Relaxed structures: C20H18F2N2O4

Hydrostatic pressure was applied to C20H18F2N2O4. The atoms and the lattice relaxed at each pressure.

C20H18F2N2O4 (P-1), relaxed in rVV10:
{"group": "P-1", "cell": {"a": 7.605, "b": 10.873, "c": 11.068, "alpha": 68.42, "beta": 70.67, "gamma": 81.94}, "sites": [["C", "2i", 0.0964, 0.0294, 0.1162], ["C", "2i", 0.1178, 0.154, 0.4249], ["C", "2i", 0.132, 0.1238, 0.983], ["C", "2i", 0.1394, 0.3486, 0.1464], ["C", "2i", 0.1569, 0.297, 0.3869], ["C", "2i", 0.1604, 0.3892, 0.2564], ["C", "2i", 0.1845, 0.5213, 0.2328], ["C", "2i", 0.1873, 0.9066, 0.1514], ["C", "2i", 0.1903, 0.3415, 0.4808], ["C", "2i", 0.2248, 0.4743, 0.4498], ["C", "2i", 0.2678, 0.525, 0.5438], ["C", "2i", 0.2867, 0.0879, 0.872], ["C", "2i", 0.2993, 0.4803, 0.757], ["C", "2i", 0.3117, 0.6576, 0.5066], ["C", "2i", 0.3361, 0.612, 0.7307], ["C", "2i", 0.3432, 0.8722, 0.0361], ["C", "2i", 0.3454, 0.7034, 0.5995], ["C", "2i", 0.3616, 0.6519, 0.8401], ["C", "2i", 0.3789, 0.9685, 0.901], ["C", "2i", 0.3913, 0.846, 0.5583], ["F", "2i", 0.045, 0.9401, 0.7817], ["F", "2i", 0.4818, 0.0603, 0.2021], ["H", "2i", 0.0156, 0.856, 0.5885], ["H", "2i", 0.0299, 0.2759, 0.1857], ["H", "2i", 0.1064, 0.4341, 0.0654], ["H", "2i", 0.1105, 0.099, 0.5315], ["H", "2i", 0.1764, 0.6008, 0.1398], ["H", "2i", 0.1875, 0.2705, 0.5805], ["H", "2i", 0.2205, 0.6648, 0.2994], ["H", "2i", 0.2236, 0.1085, 0.3576], ["H", "2i", 0.2337, 0.7002, 0.8876], ["H", "2i", 0.2685, 0.2668, 0.7379], ["H", "2i", 0.2696, 0.3014, 0.1002], ["H", "2i", 0.2934, 0.8934, 0.6272], ["H", "2i", 0.2978, 0.405, 0.8551], ["H", "2i", 0.3195, 0.728, 0.4053], ["H", "2i", 0.3911, 0.9011, 0.4533], ["H", "2i", 0.3946, 0.5656, 0.9206], ["H", "2i", 0.4699, 0.1456, 0.4354], ["H", "2i", 0.4729, 0.7235, 0.7999], ["N", "2i", 0.2155, 0.5605, 0.3263], ["N", "2i", 0.2648, 0.4367, 0.6685], ["O", "2i", 0.0463, 0.2323, 0.9492], ["O", "2i", 0.1497, 0.8214, 0.2708], ["O", "2i", 0.3299, 0.1747, 0.7465], ["O", "2i", 0.4315, 0.7657, 0.0644]]}

C20H18F2N2O4 (P-1), at 0.5 GPa, relaxed in rVV10:
{"group": "P-1", "cell": {"a": 7.473, "b": 10.815, "c": 11.006, "alpha": 68.42, "beta": 70.85, "gamma": 82.11}, "sites": [["C", "2i", 0.098, 0.0298, 0.115], ["C", "2i", 0.1125, 0.1522, 0.4271], ["C", "2i", 0.1327, 0.1245, 0.9811], ["C", "2i", 0.139, 0.3473, 0.1457], ["C", "2i", 0.1543, 0.2957, 0.388], ["C", "2i", 0.1601, 0.3882, 0.2564], ["C", "2i", 0.1863, 0.5207, 0.2323], ["C", "2i", 0.188, 0.3402, 0.4827], ["C", "2i", 0.1907, 0.9067, 0.1503], ["C", "2i", 0.225, 0.4735, 0.4511], ["C", "2i", 0.2687, 0.5243, 0.5458], ["C", "2i", 0.2893, 0.0886, 0.8696], ["C", "2i", 0.3026, 0.4789, 0.76], ["C", "2i", 0.3116, 0.6579, 0.509], ["C", "2i", 0.3379, 0.6115, 0.7342], ["C", "2i", 0.3463, 0.7037, 0.6026], ["C", "2i", 0.3473, 0.8718, 0.0346], ["C", "2i", 0.3625, 0.6517, 0.8445], ["C", "2i", 0.3825, 0.9683, 0.899], ["C", "2i", 0.393, 0.847, 0.5612], ["F", "2i", 0.0455, 0.9398, 0.7824], ["F", "2i", 0.4766, 0.0602, 0.2049], ["H", "2i", 0.0204, 0.8572, 0.5907], ["H", "2i", 0.0279, 0.2741, 0.185], ["H", "2i", 0.0992, 0.0982, 0.5354], ["H", "2i", 0.1054, 0.4333, 0.0643], ["H", "2i", 0.1795, 0.6005, 0.1384], ["H", "2i", 0.1824, 0.269, 0.5835], ["H", "2i", 0.222, 0.1044, 0.3629], ["H", "2i", 0.2241, 0.6648, 0.2991], ["H", "2i", 0.2311, 0.6977, 0.8937], ["H", "2i", 0.2713, 0.3002, 0.0993], ["H", "2i", 0.2743, 0.2701, 0.7335], ["H", "2i", 0.2902, 0.8958, 0.6275], ["H", "2i", 0.3036, 0.4028, 0.8578], ["H", "2i", 0.3179, 0.7291, 0.4077], ["H", "2i", 0.3984, 0.9012, 0.4542], ["H", "2i", 0.3992, 0.5653, 0.9243], ["H", "2i", 0.4687, 0.1444, 0.4281], ["H", "2i", 0.4727, 0.7259, 0.8043], ["N", "2i", 0.2179, 0.56, 0.3264], ["N", "2i", 0.2681, 0.4352, 0.6705], ["O", "2i", 0.0445, 0.2331, 0.947], ["O", "2i", 0.1532, 0.8216, 0.2706], ["O", "2i", 0.3333, 0.1756, 0.7435], ["O", "2i", 0.4373, 0.7648, 0.063]]}

C20H18F2N2O4 (P-1), at 0.5 GPa, relaxed in r2SCAN+D3(BJ):
{"group": "P-1", "cell": {"a": 7.442, "b": 10.776, "c": 10.976, "alpha": 68.42, "beta": 70.91, "gamma": 82.81}, "sites": [["C", "2i", 0.0977, 0.0279, 0.1171], ["C", "2i", 0.1118, 0.1532, 0.4256], ["C", "2i", 0.1327, 0.1227, 0.9836], ["C", "2i", 0.1356, 0.3482, 0.1471], ["C", "2i", 0.154, 0.2965, 0.3875], ["C", "2i", 0.1582, 0.3892, 0.2568], ["C", "2i", 0.1842, 0.5216, 0.2332], ["C", "2i", 0.1886, 0.3407, 0.4817], ["C", "2i", 0.1894, 0.9055, 0.1509], ["C", "2i", 0.2245, 0.474, 0.4504], ["C", "2i", 0.268, 0.5246, 0.5451], ["C", "2i", 0.2868, 0.0879, 0.8715], ["C", "2i", 0.3004, 0.4787, 0.7585], ["C", "2i", 0.3129, 0.6579, 0.508], ["C", "2i", 0.3382, 0.6109, 0.7327], ["C", "2i", 0.3442, 0.8721, 0.0345], ["C", "2i", 0.3475, 0.7032, 0.6015], ["C", "2i", 0.3651, 0.6507, 0.8421], ["C", "2i", 0.3792, 0.9688, 0.8991], ["C", "2i", 0.3955, 0.8461, 0.561], ["F", "2i", 0.0422, 0.9433, 0.7806], ["F", "2i", 0.4834, 0.0586, 0.2041], ["H", "2i", 0.0236, 0.8564, 0.5883], ["H", "2i", 0.024, 0.2748, 0.1871], ["H", "2i", 0.1028, 0.4336, 0.0658], ["H", "2i", 0.1035, 0.0979, 0.5324], ["H", "2i", 0.1769, 0.6014, 0.14], ["H", "2i", 0.1856, 0.2696, 0.5816], ["H", "2i", 0.2175, 0.1081, 0.3582], ["H", "2i", 0.2214, 0.6651, 0.2998], ["H", "2i", 0.236, 0.6978, 0.8901], ["H", "2i", 0.2666, 0.3014, 0.1011], ["H", "2i", 0.2683, 0.267, 0.7381], ["H", "2i", 0.2969, 0.8925, 0.6303], ["H", "2i", 0.2988, 0.4027, 0.8565], ["H", "2i", 0.3207, 0.7288, 0.4067], ["H", "2i", 0.3961, 0.9019, 0.4558], ["H", "2i", 0.3989, 0.5644, 0.9224], ["H", "2i", 0.4641, 0.1453, 0.432], ["H", "2i", 0.4778, 0.7235, 0.8014], ["N", "2i", 0.216, 0.5606, 0.3269], ["N", "2i", 0.2649, 0.4357, 0.6696], ["O", "2i", 0.0471, 0.2304, 0.9501], ["O", "2i", 0.1531, 0.82, 0.2699], ["O", "2i", 0.3288, 0.1753, 0.7466], ["O", "2i", 0.4324, 0.7663, 0.0624]]}

C20H18F2N2O4 (P-1), at 1 GPa, relaxed in rVV10:
{"group": "P-1", "cell": {"a": 7.369, "b": 10.773, "c": 10.961, "alpha": 68.39, "beta": 70.83, "gamma": 82.48}, "sites": [["C", "2i", 0.0982, 0.0299, 0.1155], ["C", "2i", 0.1087, 0.1509, 0.4274], ["C", "2i", 0.1316, 0.1249, 0.981], ["C", "2i", 0.1379, 0.347, 0.1445], ["C", "2i", 0.1526, 0.2949, 0.3878], ["C", "2i", 0.1591, 0.388, 0.2555], ["C", "2i", 0.1862, 0.3396, 0.4831], ["C", "2i", 0.1871, 0.5209, 0.2312], ["C", "2i", 0.1925, 0.9068, 0.1505], ["C", "2i", 0.2249, 0.4733, 0.4513], ["C", "2i", 0.269, 0.5241, 0.5465], ["C", "2i", 0.2889, 0.0893, 0.8684], ["C", "2i", 0.3025, 0.4786, 0.7616], ["C", "2i", 0.3126, 0.6583, 0.5098], ["C", "2i", 0.3383, 0.6118, 0.736], ["C", "2i", 0.3476, 0.7044, 0.6036], ["C", "2i", 0.3495, 0.8719, 0.0337], ["C", "2i", 0.3635, 0.652, 0.8466], ["C", "2i", 0.3832, 0.9687, 0.8975], ["C", "2i", 0.396, 0.8483, 0.5614], ["F", "2i", 0.0462, 0.9408, 0.7804], ["F", "2i", 0.4752, 0.059, 0.2079], ["H", "2i", 0.0253, 0.2728, 0.1843], ["H", "2i", 0.0271, 0.8586, 0.589], ["H", "2i", 0.0963, 0.0964, 0.536], ["H", "2i", 0.1036, 0.4332, 0.0629], ["H", "2i", 0.1795, 0.2678, 0.5844], ["H", "2i", 0.1809, 0.6011, 0.1368], ["H", "2i", 0.218, 0.1033, 0.3621], ["H", "2i", 0.2257, 0.6655, 0.2984], ["H", "2i", 0.2305, 0.6978, 0.896], ["H", "2i", 0.2719, 0.3005, 0.0974], ["H", "2i", 0.2752, 0.2719, 0.7314], ["H", "2i", 0.2942, 0.8967, 0.6292], ["H", "2i", 0.3034, 0.402, 0.8598], ["H", "2i", 0.3197, 0.7299, 0.408], ["H", "2i", 0.3992, 0.9031, 0.4545], ["H", "2i", 0.4004, 0.5655, 0.9269], ["H", "2i", 0.4623, 0.1428, 0.4302], ["H", "2i", 0.4756, 0.7268, 0.806], ["N", "2i", 0.2187, 0.5603, 0.3259], ["N", "2i", 0.2679, 0.4346, 0.6719], ["O", "2i", 0.0412, 0.2331, 0.9476], ["O", "2i", 0.156, 0.8215, 0.2714], ["O", "2i", 0.3331, 0.176, 0.7416], ["O", "2i", 0.441, 0.7649, 0.0621]]}
